BaCoIn3 (Pm-3m)

BaCoIn3 was derived from BaRuIn3 (Pm-3m) by replacing Ru by Co.

We optimised the atoms and lattice with plane-wave r2SCAN in our DFT code, keeping the symmetry. For comparison we relaxed it with the hybrid HSE06 (our DFT code).

Computing times, on virtual CPUs of a shared AMD EPYC server
Method | k-points | One run
r2SCAN (our DFT code) | 7×7×7 | 30 s on 1 CPU
r2SCAN (our DFT code, second run) | 7×7×7 | 15 s on 1 CPU
HSE06 (our DFT code) | 6×6×6 | 42 s on 2 CPUs
PBEsol+DMFT (w2dynamics) | 10×10×10 | not given
One run is the wall time to compute the 5-atom cell from scratch, at fixed geometry with those k-points, plus any analysis of its bands, orbitals and charges, which differs between methods. DMFT's k-points and times are for primitive cells, which can have fewer atoms, and one run covers its bands and all the iterations of its loop.

The properties listed below are for a state with no moment on Co. The plasma energy is the unscreened one, from the bands' slopes on the Fermi surface, which was sampled on a fine grid of its own, and not on the k-mesh. It is not the plasmon's energy, which is shifted by transitions between bands. Among metals that have been measured, Drude fits to optical data mostly come within 10% of such values for simple and noble metals. They are up to about 40% lower for transition metals and their compounds, and lower still for strongly correlated ones. The product ρλ of resistivity and mean free path follows from the Fermi surface alone, which was sampled on a fine grid of its own, and not on the k-mesh. It assumes one mean free path λ for all electrons, and gives neither ρ nor λ by itself. The smaller it is, the less resistivity a thin film's or wire's surfaces add. As a guide to real films it is rough: among metals that have been measured, fits to resistivity against thickness match it for some, and are larger for most, at times tenfold. HSE06 tends to make a metal's bands too wide and its moments too large, so a GGA is often nearer to measurement.

{"space_group": "Pm-3m (No. 221)", "abc_angstrom": [5.036, 5.036, 5.036], "angles": [90, 90, 90], "sites": [["Co", "1b", 0.5, 0.5, 0.5], ["In", "3c", 0, 0.5, 0.5], ["Ba", "1a", 0, 0, 0]]}

Method | Formation energy (eV/atom) | Volume per atom (Å³) | Drude plasma energy (mean over directions), in eV | Resistivity times mean free path, ρλ (mean over directions), in 10⁻¹⁶ Ω m²
r2SCAN | −0.273 | 25.54 | 2.06 | 38.8
HSE06 | −0.162 | 25.34 | n/a | n/a

It has no band gap in r2SCAN, and the states at the Fermi level are mainly In p and Co d. It has none in HSE06 either. Dynamical mean-field theory (PBEsol+DMFT in w2dynamics; U = 7.3 eV and J = 0.88 eV on Co d) describes the paramagnet at 600 K. Such results depend on U and J. The paramagnet is a Fermi liquid. It has a mass enhancement of 1.2 and no large unscreened d moment.

At 0 K, PBEsol in our DFT code finds an imaginary vibration in a supercell of 40 atoms, which may only come from too few k-points, though PBEsol in the program Quantum ESPRESSO finds no imaginary vibration at the zone centre.